K2AgAsCl6 (Fm-3m)

K2AgAsCl6 was derived from K2CuSbBr6 (Fm-3m) by replacing Br by Cl, then replacing Sb by As, then replacing Cu by Ag.

Structure relaxed by r2SCAN in the program VASP. Also run on that structure: the hybrid HSE06+D3(BJ) (VASP). Relaxed separately: PBEsol (Quantum ESPRESSO) and the machine-learned potential SevenNet-l3i5.

Computing times, on virtual CPUs of a shared server
Method | k-points | One run
r2SCAN (VASP) | 5×5×5 | not given
r2SCAN (GPAW) | 5×5×5 | 5.8 min on 2 CPUs
PBEsol (Quantum ESPRESSO) | 5×5×5 | not given
SCAN (GPAW) | 5×5×5 | 6.5 min on 2 CPUs
HSE06+D3(BJ) (VASP) | 3×3×3 | not given
SevenNet-l3i5 | n/a | under 1 s on 1 CPU
One run is the wall time to compute the 10-atom cell from scratch, at fixed geometry with those k-points, plus any analysis of its bands, orbitals and charges, which differs between methods.

A machine-learned potential finds that this structure, once disturbed, distorts and gains at least 26 meV per atom.

Band gap (eV): r2SCAN gives 1.38, HSE06+D3(BJ) gives 2.00, PBEsol gives 0.96
Formation energy (eV/atom): r2SCAN gives −1.330, PBEsol gives −1.202, SevenNet-l3i5 gives −1.190
Volume per atom (Å³): r2SCAN gives 27.00, PBEsol gives 26.27, SevenNet-l3i5 gives 28.15
Bulk modulus (GPa): SevenNet-l3i5 gives 27
Harmonic-mean electron mass (m_e): r2SCAN gives 0.349
Harmonic-mean hole mass (m_e): r2SCAN gives 0.36

In r2SCAN the gap is indirect; the valence edge is mainly Cl p and Ag d; the conduction edge is mainly As p and Ag s.

At 0 K, SevenNet-l3i5 finds it unstable, with imaginary vibration at the zone centre (down to 56i cm⁻¹).

The crystal is cubic (Fm-3m). Its primitive cell in POSCAR format:
K2AgAsCl6
1.0
0 5.13 5.13
5.13 0 5.13
5.13 5.13 0
K Ag Cl As
2 1 6 1
Direct
0.25 0.25 0.25
0.75 0.75 0.75
0 0 0
0.2575 0.7425 0.7425
0.7425 0.7425 0.2575
0.7425 0.2575 0.2575
0.7425 0.2575 0.7425
0.2575 0.7425 0.2575
0.2575 0.2575 0.7425
0.5 0.5 0.5

Ag has 6 Cl at 2.64 Å; As has 6 Cl at 2.49 Å.